Computed properties of VMoSi2Ge2 (Aem2)

This crystal was built from MoGe2 (I4/mmm) by making a 2 + 2 superlattice of Mo and V (110) planes, then replacing 50% of the Ge by Si in an ordered pattern.

How was it computed?
We optimised the atoms and lattice with plane-wave r2SCAN in our DFT code, keeping the symmetry. For comparison we relaxed it with the hybrid HSE06 (our DFT code) and PBEsol (our DFT code).

Computing times, on virtual CPUs of a shared AMD EPYC server
Method | k-points | One run
r2SCAN (our DFT code) | 7×7×3 | 80 s on 1 CPU
r2SCAN (GPAW) | 7×7×3 | not given
PBEsol (our DFT code) | 7×7×3 | 50 s on 1 CPU
rSCAN (VASP) | 7×7×3 | not given
HSE06 (our DFT code) | 7×7×3 | 2.9 min on 4 CPUs
One run is the wall time to compute the 12-atom cell from scratch, at fixed geometry with those k-points, plus any analysis of its bands, orbitals and charges, which differs between methods.

HSE06 tends to make a metal's bands too wide and its moments too large, so a GGA is often nearer to measurement. The density of states is a broadened average over interpolated bands, and can be 20% or more from the value at the Fermi level itself.

Where are the atoms?
The crystal is orthorhombic (Aem2). Its primitive cell in extended XYZ format, in Å:
12
Lattice="4.5661 0 0 -2.283 3.9969 0 0 0 9.1169" pbc="T T T"
Si 0 2.718 0.018
Si 0 2.693 4.536
Si 2.283 2.718 2.261
Si 2.283 2.693 6.86
Ge 2.283 1.322 0.03
Ge 2.283 1.313 4.521
Ge 0 1.322 2.249
Ge 0 1.313 6.875
V 2.283 3.974 0.012
V 0 3.974 2.267
Mo 2.283 3.968 4.559
Mo 0 3.968 6.837

What does the calculation predict?
Property | r2SCAN | HSE06 | PBEsol
Formation energy (eV/atom) | −0.230 | −0.299 | −0.375
Volume per atom (Å³) | 13.87 | 13.70 | 13.73
Bulk modulus (GPa) | 179 | 191 | 182
Density of states within 0.4 eV of E_F (states/eV per atom) | 0.32 | 0.27 | 0.34
Shear modulus (GPa) | 147 | 147 | 144
Debye temperature from elasticity (K) | 628 | 627 | 621

It has no band gap in r2SCAN, and the states at the Fermi level are mainly V d and Mo d. It has none in HSE06 either.

What is known of its stability?
At 0 K, PBEsol finds no imaginary vibration at the zone centre. Its r2SCAN energy of mixing from VMoGe4 and VMoSi4 in the Cmme structure is +31 meV/atom.